Pt8Sb (I4/mmm)

The starting structure is a calculated one from the Alexandria database (agm005548349).

The geometry is from r2SCAN (our DFT code, 500 eV cutoff) under symmetry constraints. Single-point runs followed with the hybrid HSE06 (our DFT code). Values from PBEsol (our DFT code) and the machine-learned potential SevenNet-0 follow a separate relaxation.

Computing times, on virtual CPUs of a shared AMD EPYC server
Method | k-points | One run
r2SCAN (our DFT code) | 9×9×9 | 68 s on 1 CPU
r2SCAN (VASP) | 9×9×9 | not given
PBEsol (our DFT code) | 9×9×9 | 62 s on 1 CPU
r2SCAN+SOC (our DFT code) | 9×9×9 | 1.8 min on 2 CPUs
OFR2 (VASP) | 9×9×9 | not given
SCAN+rVV10 (VASP) | 9×9×9 | not given
HSE06 (our DFT code) | 9×9×9 | 82 s on 16 CPUs
SevenNet-0 | n/a | under 1 s on 1 CPU
One run is the wall time to compute the 9-atom cell from scratch, at fixed geometry with those k-points, plus any analysis of its bands, orbitals and charges, which differs between methods.

HSE06 tends to make a metal's bands too wide and its moments too large, so a GGA is often nearer to measurement. The density of states is a broadened average over interpolated bands, and can be 20% or more from the value at the Fermi level itself.

data_Pt8Sb
_symmetry_space_group_name_H-M 'I4/mmm'
_symmetry_Int_Tables_number 139
_cell_length_a 8.427
_cell_length_b 8.427
_cell_length_c 4.001
_cell_angle_alpha 90
_cell_angle_beta 90
_cell_angle_gamma 90
loop_
_atom_site_label
_atom_site_fract_x
_atom_site_fract_y
_atom_site_fract_z
Sb1 0 0 0
Pt1 0.3333 0.3333 0
Pt2 0 0.3335 0

At 0 K, PBEsol finds no imaginary vibration at the zone centre, though SevenNet-0 finds a vibration that is very soft or unstable.

Property | r2SCAN | HSE06 | PBEsol | SevenNet-0
Formation energy (eV/atom) | −0.088 | n/a | −0.090 | −0.080
Volume per atom (Å³) | 15.79 | n/a | 15.54 | 16.20
Bulk modulus (GPa) | n/a | n/a | 256 | 217
Density of states at E_F (states/eV per atom) | 0.99 | 0.79 | 1.04 | n/a
Shear modulus (GPa) | n/a | n/a | 55 | 26
Debye temperature from elasticity (K) | n/a | n/a | 224 | 157
Highest phonon at Γ (cm⁻¹) | n/a | n/a | 168 | 111

It has no band gap in r2SCAN, and the states at the Fermi level are mainly Pt d. It has none in HSE06 either.